Relaxed structures: CrCo4Ga3

In CrCo4Ga3, every Cr atom was replaced by Mo or W. Each began in the structure of CrCo4Ga3, and the atoms and the lattice relaxed within its symmetry.

CrCo4Ga3 (P4/mmm), spin-polarized, relaxed in OFR2 (VASP):
{"group": "P4/mmm", "cell": {"a": 2.824, "c": 11.371}, "sites": [["Co", "2h", 0.5, 0.5, 0.1206], ["Co", "2h", 0.5, 0.5, 0.3749], ["Cr", "1a", 0, 0, 0], ["Ga", "1b", 0, 0, 0.5], ["Ga", "2g", 0, 0, 0.2464]]}

CrCo4Ga3 (P4/mmm), spin-polarized, relaxed in HSE06 (our DFT code) (doubtful):
{"group": "P4/mmm", "cell": {"a": 2.968, "c": 11.48}, "sites": [["Co", "2h", 0.5, 0.5, 0.1288], ["Co", "2h", 0.5, 0.5, 0.3793], ["Cr", "1a", 0, 0, 0], ["Ga", "1b", 0, 0, 0.5], ["Ga", "2g", 0, 0, 0.2474]]}

CrCo4Ga3 (P4/mmm), spin-polarized, relaxed in WC (SIESTA):
{"group": "P4/mmm", "cell": {"a": 2.853, "c": 11.339}, "sites": [["Co", "2h", 0.5, 0.5, 0.1187], ["Co", "2h", 0.5, 0.5, 0.3738], ["Cr", "1a", 0, 0, 0], ["Ga", "1b", 0, 0, 0.5], ["Ga", "2g", 0, 0, 0.2456]]}

MoCo4Ga3 (P4/mmm), relaxed in r2SCAN (our DFT code):
{"group": "P4/mmm", "cell": {"a": 2.76, "c": 12.358}, "sites": [["Co", "2h", 0.5, 0.5, 0.141], ["Co", "2h", 0.5, 0.5, 0.3814], ["Ga", "1b", 0, 0, 0.5], ["Ga", "2g", 0, 0, 0.2601], ["Mo", "1a", 0, 0, 0]]}

MoCo4Ga3 (P4/mmm), relaxed in OFR2 (VASP):
{"group": "P4/mmm", "cell": {"a": 2.74, "c": 12.392}, "sites": [["Co", "2h", 0.5, 0.5, 0.1399], ["Co", "2h", 0.5, 0.5, 0.3808], ["Ga", "1b", 0, 0, 0.5], ["Ga", "2g", 0, 0, 0.2597], ["Mo", "1a", 0, 0, 0]]}

MoCo4Ga3 (P4/mmm), relaxed in HSE06 (our DFT code):
{"group": "P4/mmm", "cell": {"a": 2.75, "c": 12.317}, "sites": [["Co", "2h", 0.5, 0.5, 0.1429], ["Co", "2h", 0.5, 0.5, 0.3824], ["Ga", "1b", 0, 0, 0.5], ["Ga", "2g", 0, 0, 0.2607], ["Mo", "1a", 0, 0, 0]]}

MoCo4Ga3 (P4/mmm), relaxed in WC (SIESTA):
{"group": "P4/mmm", "cell": {"a": 2.739, "c": 12.674}, "sites": [["Co", "2h", 0.5, 0.5, 0.1366], ["Co", "2h", 0.5, 0.5, 0.3792], ["Ga", "1b", 0, 0, 0.5], ["Ga", "2g", 0, 0, 0.2581], ["Mo", "1a", 0, 0, 0]]}

WCo4Ga3 (P4/mmm), relaxed in r2SCAN (our DFT code):
{"group": "P4/mmm", "cell": {"a": 2.759, "c": 12.393}, "sites": [["Co", "2h", 0.5, 0.5, 0.141], ["Co", "2h", 0.5, 0.5, 0.3813], ["Ga", "1b", 0, 0, 0.5], ["Ga", "2g", 0, 0, 0.2606], ["W", "1a", 0, 0, 0]]}

WCo4Ga3 (P4/mmm), relaxed in OFR2 (VASP):
{"group": "P4/mmm", "cell": {"a": 2.741, "c": 12.412}, "sites": [["Co", "2h", 0.5, 0.5, 0.1403], ["Co", "2h", 0.5, 0.5, 0.3808], ["Ga", "1b", 0, 0, 0.5], ["Ga", "2g", 0, 0, 0.2603], ["W", "1a", 0, 0, 0]]}

WCo4Ga3 (P4/mmm), relaxed in HSE06 (our DFT code):
{"group": "P4/mmm", "cell": {"a": 2.751, "c": 12.342}, "sites": [["Co", "2h", 0.5, 0.5, 0.1437], ["Co", "2h", 0.5, 0.5, 0.3827], ["Ga", "1b", 0, 0, 0.5], ["Ga", "2g", 0, 0, 0.2613], ["W", "1a", 0, 0, 0]]}

WCo4Ga3 (P4/mmm), relaxed in WC (SIESTA):
{"group": "P4/mmm", "cell": {"a": 2.743, "c": 12.671}, "sites": [["Co", "2h", 0.5, 0.5, 0.1374], ["Co", "2h", 0.5, 0.5, 0.3794], ["Ga", "1b", 0, 0, 0.5], ["Ga", "2g", 0, 0, 0.2587], ["W", "1a", 0, 0, 0]]}
